Computed properties of Hf2NbVO8F2 (Cm)

This crystal was built from ZrVO4F (C2/m) by replacing 50% of the V by Nb in an ordered pattern, then replacing Zr by Hf.

How was it computed?
Structure relaxed by HSE06 in the program VASP. Relaxed separately: r2SCAN (VASP) and the machine-learned potential PET-OMAD-S.

Computing times, on virtual CPUs of a shared Intel Xeon server
Method | k-points | One run
HSE06 (VASP) | 2×2×2 | 5.7 min on 8 CPUs
r2SCAN (VASP) | 5×5×4 | 5.4 min on 8 CPUs
HSE12s (VASP) | 3×3×2 | 7.3 min on 16 CPUs
PET-OMAD-S | n/a | under 1 s on 1 CPU
One run is the wall time to compute the 14-atom cell from scratch, at fixed geometry with those k-points, plus any analysis of its bands, orbitals and charges, which differs between methods. Semilocal runs correct the energies, forces and stresses of HSE06 (VASP) for a coarse k-mesh, and a single run's time leaves them out.

An atom moved by 1.1 Å as the cell relaxed, so its bonds may not be those that it was built with. The cell's proportions changed by 37% as it relaxed. The HSE06 k-mesh is coarse, which can put its gap about 0.1 eV off.

Where are the atoms?
The crystal is monoclinic (Cm). Its primitive cell in fractional coordinates:
a, b, c = 5.791, 5.791, 8.553 Å; α, β, γ = 114.06°, 114.06°, 73.73°
O 0.2323 0.2323 0.4561
O 0.7537 0.7537 0.5271
O 0.4213 0.4213 0.2478
O 0.5883 0.5883 0.753
O 0.8657 0.4611 0.2111
O 0.123 0.5465 0.8021
O 0.5465 0.123 0.8021
O 0.4611 0.8657 0.2111
F 0.083 0.083 0.9194
F 0.9246 0.9246 0.0762
Nb 0.3714 0.3714 0.7037
V 0.6259 0.6259 0.2958
Hf 0.1878 0.1878 0.2033
Hf 0.8153 0.8153 0.7912

What is known of its stability?
At 0 K, PET-OMAD-S finds a vibration that is very soft or unstable.

What does the calculation predict?
Band gap (eV): HSE06 gives 4.76, r2SCAN gives 3.53
Formation energy (eV/atom): HSE06 gives −3.223, r2SCAN gives −3.329
Volume per atom (Å³): HSE06 gives 16.92, r2SCAN gives 16.27, PET-OMAD-S gives 16.81

In HSE06 the gap is direct; the valence edge is mainly O p; the conduction edge is mainly V d. mBJ in the program VASP has no result, as it failed a test of convergence.